Relaxed structures: HoPO4

Films of HoPO4 with (110) faces were cut to different thicknesses. Each has the bulk's composition, and bare surfaces. The in-plane lattice was held at the bulk's, and all atoms relaxed.

HoPO4 (I41/amd), spin-polarized, relaxed in PBEsol:
{"group": "I4_1/amd", "origin": 2, "cell": {"a": 6.903, "c": 5.993}, "sites": [["Ho", "4b", 0, 0.25, 0.375], ["O", "16h", 0, 0.0749, 0.7134], ["P", "4a", 0, 0.25, 0.875]]}

The (110) surface of HoPO4 (I41/amd), 4.9 Å film, spin-polarized, relaxed in PBEsol:
12
Lattice="5.7272 0 0 -2.5919 5.1071 0 0 0 17.1495" pbc="T T F"
O 4.477 1.246 6.447
O -1.342 3.861 6.447
P -1.296 2.554 7.247
Ho 2.864 0 7.464
O 3.142 2.279 8.137
O -0.006 2.828 8.137
O 1.29 0.275 9.013
O 1.846 4.832 9.013
Ho 1.568 2.554 9.686
P 0 0 9.903
O -0.046 1.307 10.703
O 3.181 3.8 10.703

The (110) surface of HoPO4 (I41/amd), 7.3 Å film, spin-polarized, relaxed in PBEsol:
18
Lattice="5.7272 0 0 -2.5919 5.1071 0 0 0 19.5899" pbc="T T F"
O 4.479 1.248 6.462
O -1.344 3.86 6.462
P -1.296 2.554 7.272
Ho 2.864 0 7.451
O 3.152 2.268 8.166
O -0.017 2.839 8.166
O 1.245 0.364 8.953
O 1.89 4.743 8.953
P 0 0 9.795
Ho 1.568 2.554 9.795
O -0.239 1.275 10.637
O 3.374 3.832 10.637
O 2.539 1.269 11.424
O 0.596 3.838 11.424
Ho -1.296 2.554 12.139
P 2.864 0 12.317
O 4.05 0.548 13.128
O -0.915 4.559 13.128

The (110) surface of HoPO4 (I41/amd), 9.8 Å film, spin-polarized, relaxed in PBEsol:
24
Lattice="5.7272 0 0 -2.5919 5.1071 0 0 0 22.0303" pbc="T T F"
O 4.481 1.248 6.46
O -1.346 3.859 6.46
P -1.296 2.554 7.27
Ho 2.864 0 7.452
O 3.154 2.264 8.164
O -0.018 2.843 8.164
O 1.244 0.364 8.956
O 1.891 4.743 8.956
P 0 0 9.809
Ho 1.568 2.554 9.775
O -0.216 1.272 10.657
O 3.351 3.835 10.657
O 2.648 1.272 11.374
O 0.488 3.835 11.374
P 2.864 0 12.222
Ho -1.296 2.554 12.255
O 4.108 0.364 13.074
O -0.973 4.743 13.074
O 0.29 2.264 13.866
O 2.845 2.843 13.866
Ho 0 0 14.578
P 1.568 2.554 14.76
O 1.618 1.248 15.57
O 1.517 3.859 15.57
